CsBa2V3O10 (P4/mmm)

The starting structure is that of CsSr2Nb3O10 (P4/mmm), with Nb replaced by V, and Sr replaced by Ba.

VASP relaxed the atoms and the lattice in PBE+U, with PBE PAW potentials (O, V_pv, Cs_sv, Ba_sv_GW), a 520 eV cutoff, Gaussian smearing of 0.05 eV, U = 3.25 eV on V d and 6×6×2 k-points along the computed cell's own vectors. r2SCAN was run once at that geometry, with no U, from the same starting spins. The spins are collinear and spin–orbit coupling is left out, so no moment has an orbital part. An atom's moment is the part within a sphere round it, so the atoms' moments needn't add up to the cell's.

Computing times, on virtual CPUs of a shared server
Method | k-points | Work | Runs | Total CPU time
PBE+U (VASP) | 6×6×2 | 1 cell of 16 atoms, relaxed | 4 | 92 min
r2SCAN (VASP) | 6×6×2 | 1 cell of 16 atoms, fixed geometry | 1 | 62 min
A total includes any relaxation, mostly from another method's geometry, and further runs for band edges, spin states, other properties or references, whose cells and meshes can differ.

A machine-learned potential finds that the relaxed structure, once disturbed, distorts and gains about 19 meV per atom or more. The PBE+U formation energy is against the pure elements, each relaxed by the same method but with no U on V. It includes the fitted corrections of Wang et al. (2021) that the Materials Project uses: −0.687 eV for each O and −1.700 eV for each V. In a test on known compounds, such values lay typically 0.05 eV per atom from measured enthalpies, and over 0.18 in one case of ten. It doesn't show whether the crystal is stable against other compounds.

The crystal is tetragonal, P4/mmm (No. 123), with a = 3.801 Å, c = 16.048 Å. These and the sites are of the conventional cell, and the computed one has 16 atoms.

Element | Site | Position | Spin moment in PBE+U (μB) | Spin moment in r2SCAN (μB)
O | 2g | 0, 0, 0.4001 | 0.00 | 0.00
O | 4i | 0, 1/2, 0.2722 | 0.00 | 0.00
O | 2f | 0, 1/2, 0 | 0.00 | 0.00
O | 2g | 0, 0, 0.1172 | 0.00 | 0.00
V | 2g | 0, 0, 0.2967 | 0.00 | 0.00
V | 1a | 0, 0, 0 | 0.00 | 0.00
Cs | 1d | 1/2, 1/2, 1/2 | 0.00 | 0.00
Ba | 2h | 1/2, 1/2, 0.1412 | 0.00 | 0.00

Net spin moment of the 16-atom cell: PBE+U gives 0.00 μB, r2SCAN gives 0.01 μB
Formation energy: PBE+U gives −2.630 eV/atom
Volume: PBE+U gives 14.49 Å³ per atom

In PBE+U the state given has no atom with a moment of 0.1 μB or more, and a gap at the computed k-points. Its spins started with sizes of 3 μB on V. The crystal was first relaxed from a start with parallel spins, and two other patterns of signs were then tried at that geometry. Both ended with much the same moments as the first. An order that wasn't tried may lie lower. The relaxation kept the symmetry of the atoms and their starting spins. Any distortions of under 0.02 Å were then averaged out.